Crystal record: TaCr2CN2 (Amm2)

This crystal was derived from TaW2CN2 (Amm2; itself made from WN by substitution) by replacing W by Cr.

PBE: plane-wave DFT (VASP), gave the structure
MACE-MPA-0: machine-learned potential, relaxed for itself
r2SCAN: meta-GGA DFT (VASP), relaxed for itself

Computing times, on virtual CPUs of a shared server
Method | k-points | One run
PBE (VASP) | 14×9×9 | 4.9 min on 1 CPU
r2SCAN (VASP) | 14×9×9 | 3.5 min on 4 CPUs
MACE-MPA-0 | n/a | under 1 s on 1 CPU
One run is the wall time to compute the 6-atom cell from scratch, at fixed geometry with those k-points, plus any analysis of its bands, orbitals and charges, which differs between methods.

The density of states is a broadened average over interpolated bands, and can be 20% or more from the value at the Fermi level itself. The formation energy's elemental references include diamond-cubic C. Bulk TaCr2CN2 was computed with parallel spins. At its relaxed geometry under PBE, the lower of two antiparallel starts ends within 15 meV per magnetic atom, so the true order is left open.

data_TaCr2CN2
_symmetry_space_group_name_H-M 'Amm2'
_symmetry_Int_Tables_number 38
_cell_length_a 2.708
_cell_length_b 8.405
_cell_length_c 4.847
_cell_angle_alpha 90
_cell_angle_beta 90
_cell_angle_gamma 90
loop_
_atom_site_label
_atom_site_fract_x
_atom_site_fract_y
_atom_site_fract_z
C1 0 0 0.9822
N1 0 0.3257 0.0066
Ta1 0.5 0 0.3368
Cr1 0.5 0.3331 0.3339

Property | Method and value
Formation energy (eV/atom) | PBE gives −0.516, MACE-MPA-0 gives −0.429
Spin moment per atom (μB) | PBE gives 0.10, r2SCAN gives 0.15
Volume per atom (Å³) | PBE gives 9.19, MACE-MPA-0 gives 9.15, r2SCAN gives 9.12
Bulk modulus (GPa) | MACE-MPA-0 gives 260
Density of states at E_F (states/eV per atom) | PBE gives 0.42, r2SCAN gives 0.23

It has no band gap in PBE, and the states at the Fermi level are mainly Cr d.

At 0 K, MACE-MPA-0 finds no imaginary vibration at the zone centre.